Computed properties of SbAl3P4 (P3m1)

This crystal was derived from InAl3P4 (P3m1; itself made from AlP by substitution) by replacing In by Sb.

Method
The geometry is from r2SCAN (our DFT code, 500 eV cutoff) under symmetry constraints. Values from PBEsol (our DFT code) and the machine-learned potential PET-OMat-S follow a separate relaxation.

Computing times, on virtual CPUs of a shared AMD EPYC server
Method | k-points | One run
r2SCAN (our DFT code) | 10×10×3 | 46 s on 1 CPU
PBEsol (our DFT code) | 10×10×3 | 27 s on 1 CPU
rSCAN (GPAW) | 10×10×3 | not given
HSE06 (our DFT code) | 10×10×3 | 46 s on 6 CPUs
PET-OMat-S | n/a | under 1 s on 1 CPU
One run is the wall time to compute the 8-atom cell from scratch, at fixed geometry with those k-points, plus any analysis of its bands, orbitals and charges, which differs between methods.

A machine-learned potential finds that this structure, once disturbed, distorts and gains at least 62 meV per atom. The formation energy's elemental references include orthorhombic P.

Structure
data_SbAl3P4
_symmetry_space_group_name_H-M 'P3m1'
_symmetry_Int_Tables_number 156
_cell_length_a 3.891
_cell_length_b 3.891
_cell_length_c 13.972
_cell_angle_alpha 90
_cell_angle_beta 90
_cell_angle_gamma 120
loop_
_atom_site_label
_atom_site_fract_x
_atom_site_fract_y
_atom_site_fract_z
Al1 0 0 0.0252
Al2 0.3333 0.6667 0.2511
Al3 0 0 0.4766
P1 0 0 0.1997
P2 0.3333 0.6667 0.4258
P3 0 0 0.6504
P4 0.3333 0.6667 0.9734
Sb1 0.3333 0.6667 0.7479

Al has 4 P at 2.36 to 2.44 Å; Sb has 4 P at 2.63 to 3.15 Å.

Properties
Property | r2SCAN | PBEsol | PET-OMat-S
Formation energy (eV/atom) | −0.376 | −0.260 | −0.316
Volume per atom (Å³) | 22.90 | 22.59 | 23.09
Highest TO phonon at Γ (cm⁻¹) | 450 | 443 | 435

It has no band gap in r2SCAN. RPA@r2SCAN in the program VASP has no result, as it didn't converge within the allowed steps.

Stability
At 0 K, r2SCAN finds it unstable, with imaginary vibration at the zone centre (down to 36i cm⁻¹).